Relaxed structures: Nb2W5C7

The amount of B in Nb2W5C7 was varied, by putting it in place of one C atom (site 2 of 4) in cells of 42 and 14 atoms. In each cell the atoms and the lattice relaxed.

Nb2W5C7 (P-6m2), relaxed in PBEsol:
{"group": "P-6m2", "cell": {"a": 2.929, "c": 19.895}, "sites": [["C", "1f", "2/3", "1/3", 0.5], ["C", "2i", "2/3", "1/3", 0.0704], ["C", "2i", "2/3", "1/3", 0.2101], ["C", "2i", "2/3", "1/3", 0.3607], ["Nb", "2g", 0, 0, 0.2855], ["W", "1a", 0, 0, 0], ["W", "2g", 0, 0, 0.142], ["W", "2g", 0, 0, 0.429]]}

Nb2W5C7 (P-6m2), relaxed in r2SCAN+SOC:
{"group": "P-6m2", "cell": {"a": 2.946, "c": 19.953}, "sites": [["C", "1f", "2/3", "1/3", 0.5], ["C", "2i", "2/3", "1/3", 0.0703], ["C", "2i", "2/3", "1/3", 0.2098], ["C", "2i", "2/3", "1/3", 0.3609], ["Nb", "2g", 0, 0, 0.2855], ["W", "1a", 0, 0, 0], ["W", "2g", 0, 0, 0.1419], ["W", "2g", 0, 0, 0.429]]}

Nb2W5C7 (P-6m2), relaxed in HSE06:
{"group": "P-6m2", "cell": {"a": 2.932, "c": 19.864}, "sites": [["C", "1f", "2/3", "1/3", 0.5], ["C", "2i", "2/3", "1/3", 0.0705], ["C", "2i", "2/3", "1/3", 0.2102], ["C", "2i", "2/3", "1/3", 0.3607], ["Nb", "2g", 0, 0, 0.2856], ["W", "1a", 0, 0, 0], ["W", "2g", 0, 0, 0.1421], ["W", "2g", 0, 0, 0.4289]]}

B substituting for C (site 2 of 4) in Nb2W5C7 (P-6m2), 4.76% B, relaxed in r2SCAN:
{"group": "P31m", "cell": {"a": 5.112, "c": 19.977}, "sites": [["B", "1a", 0, 0, 0.0704], ["C", "1a", 0, 0, 0.21], ["C", "1a", 0, 0, 0.3614], ["C", "1a", 0, 0, 0.5001], ["C", "1a", 0, 0, 0.639], ["C", "1a", 0, 0, 0.7897], ["C", "1a", 0, 0, 0.9293], ["C", "2b", "1/3", "2/3", 0.0703], ["C", "2b", "1/3", "2/3", 0.2111], ["C", "2b", "1/3", "2/3", 0.3612], ["C", "2b", "1/3", "2/3", 0.5002], ["C", "2b", "1/3", "2/3", 0.639], ["C", "2b", "1/3", "2/3", 0.7898], ["C", "2b", "1/3", "2/3", 0.9284], ["Nb", "3c", 0, 0.3328, 0.2859], ["Nb", "3c", 0, 0.3334, 0.7143], ["W", "3c", 0, 0.3329, 0.8577], ["W", "3c", 0, 0.3333, 0.571], ["W", "3c", 0, 0.3334, 0.4293], ["W", "3c", 0, 0.3363, 0.1425], ["W", "3c", 0, 0.3366, 0.9994]]}

B substituting for C (site 2 of 4) in Nb2W5C7 (P-6m2), 4.76% B, relaxed in PBEsol:
{"group": "P31m", "cell": {"a": 5.081, "c": 19.916}, "sites": [["B", "1a", 0, 0, 0.0705], ["C", "1a", 0, 0, 0.2103], ["C", "1a", 0, 0, 0.3612], ["C", "1a", 0, 0, 0.5001], ["C", "1a", 0, 0, 0.6393], ["C", "1a", 0, 0, 0.7893], ["C", "1a", 0, 0, 0.9293], ["C", "2b", "1/3", "2/3", 0.0704], ["C", "2b", "1/3", "2/3", 0.2114], ["C", "2b", "1/3", "2/3", 0.361], ["C", "2b", "1/3", "2/3", 0.5002], ["C", "2b", "1/3", "2/3", 0.6392], ["C", "2b", "1/3", "2/3", 0.7895], ["C", "2b", "1/3", "2/3", 0.9283], ["Nb", "3c", 0, 0.3328, 0.2859], ["Nb", "3c", 0, 0.3334, 0.7143], ["W", "3c", 0, 0.3328, 0.8576], ["W", "3c", 0, 0.3333, 0.571], ["W", "3c", 0, 0.3334, 0.4293], ["W", "3c", 0, 0.3366, 0.1426], ["W", "3c", 0, 0.3368, 0.9993]]}

B substituting for C (site 2 of 4) in Nb2W5C7 (P-6m2), 4.76% B, relaxed in r2SCAN+SOC:
{"group": "P31m", "cell": {"a": 5.111, "c": 19.968}, "sites": [["B", "1a", 0, 0, 0.0705], ["C", "1a", 0, 0, 0.21], ["C", "1a", 0, 0, 0.3614], ["C", "1a", 0, 0, 0.5001], ["C", "1a", 0, 0, 0.639], ["C", "1a", 0, 0, 0.7897], ["C", "1a", 0, 0, 0.9293], ["C", "2b", "1/3", "2/3", 0.0703], ["C", "2b", "1/3", "2/3", 0.2111], ["C", "2b", "1/3", "2/3", 0.3612], ["C", "2b", "1/3", "2/3", 0.5002], ["C", "2b", "1/3", "2/3", 0.639], ["C", "2b", "1/3", "2/3", 0.7898], ["C", "2b", "1/3", "2/3", 0.9284], ["Nb", "3c", 0, 0.3328, 0.2858], ["Nb", "3c", 0, 0.3334, 0.7143], ["W", "3c", 0, 0.3329, 0.8577], ["W", "3c", 0, 0.3333, 0.571], ["W", "3c", 0, 0.3334, 0.4293], ["W", "3c", 0, 0.3363, 0.1425], ["W", "3c", 0, 0.3366, 0.9994]]}

B substituting for C (site 2 of 4) in Nb2W5C7 (P-6m2), 4.76% B, relaxed in HSE06:
{"group": "P31m", "cell": {"a": 5.088, "c": 19.877}, "sites": [["B", "1a", 0, 0, 0.0706], ["C", "1a", 0, 0, 0.2104], ["C", "1a", 0, 0, 0.3612], ["C", "1a", 0, 0, 0.5001], ["C", "1a", 0, 0, 0.6393], ["C", "1a", 0, 0, 0.7893], ["C", "1a", 0, 0, 0.9292], ["C", "2b", "1/3", "2/3", 0.0704], ["C", "2b", "1/3", "2/3", 0.2115], ["C", "2b", "1/3", "2/3", 0.361], ["C", "2b", "1/3", "2/3", 0.5002], ["C", "2b", "1/3", "2/3", 0.6393], ["C", "2b", "1/3", "2/3", 0.7894], ["C", "2b", "1/3", "2/3", 0.9282], ["Nb", "3c", 0, 0.3329, 0.2859], ["Nb", "3c", 0, 0.3334, 0.7143], ["W", "3c", 0, 0.3329, 0.8575], ["W", "3c", 0, 0.3333, 0.571], ["W", "3c", 0, 0.3334, 0.4292], ["W", "3c", 0, 0.3365, 0.1427], ["W", "3c", 0, 0.3368, 0.9994]]}

B substituting for C (site 2 of 4) in Nb2W5C7 (P-6m2), 14.3% B, relaxed in r2SCAN:
14
Lattice="2.9489 0 0 -1.4744 2.5538 0 0 0 20.2041" pbc="T T T"
W 0 0 0.098
C 1.474 0.851 1.49
W 0 0 2.939
C 1.474 0.851 4.284
Nb 0 0 5.809
C 1.474 0.851 7.309
W 0 0 8.67
C 1.474 0.851 10.088
W 0 0 11.499
C 1.474 0.851 12.867
Nb 0 0 14.363
C 1.474 0.851 15.892
W 0 0 17.242
B 1.474 0.851 18.779

B substituting for C (site 2 of 4) in Nb2W5C7 (P-6m2), 14.3% B, relaxed in PBEsol:
14
Lattice="2.9318 0 0 -1.4659 2.539 0 0 0 20.1333" pbc="T T T"
W 0 0 0.1
C 1.466 0.846 1.488
W 0 0 2.929
C 1.466 0.846 4.275
Nb 0 0 5.787
C 1.466 0.846 7.278
W 0 0 8.638
C 1.466 0.846 10.052
W 0 0 11.459
C 1.466 0.846 12.826
Nb 0 0 14.313
C 1.466 0.846 15.829
W 0 0 17.179
B 1.466 0.846 18.712

B substituting for C (site 2 of 4) in Nb2W5C7 (P-6m2), 14.3% B, relaxed in r2SCAN+SOC:
14
Lattice="2.9485 0 0 -1.4743 2.5535 0 0 0 20.19" pbc="T T T"
W 0 0 0.097
C 1.474 0.851 1.489
W 0 0 2.935
C 1.474 0.851 4.28
Nb 0 0 5.803
C 1.474 0.851 7.303
W 0 0 8.664
C 1.474 0.851 10.081
W 0 0 11.492
C 1.474 0.851 12.859
Nb 0 0 14.355
C 1.474 0.851 15.881
W 0 0 17.231
B 1.474 0.851 18.766

B substituting for C (site 2 of 4) in Nb2W5C7 (P-6m2), 14.3% B, relaxed in HSE06:
14
Lattice="2.9341 0 0 -1.4671 2.541 0 0 0 20.1365" pbc="T T T"
W 0 0 0.109
C 1.467 0.847 1.49
W 0 0 2.939
C 1.467 0.847 4.279
Nb 0 0 5.793
C 1.467 0.847 7.281
W 0 0 8.639
C 1.467 0.847 10.053
W 0 0 11.461
C 1.467 0.847 12.827
Nb 0 0 14.308
C 1.467 0.847 15.828
W 0 0 17.168
B 1.467 0.847 18.713
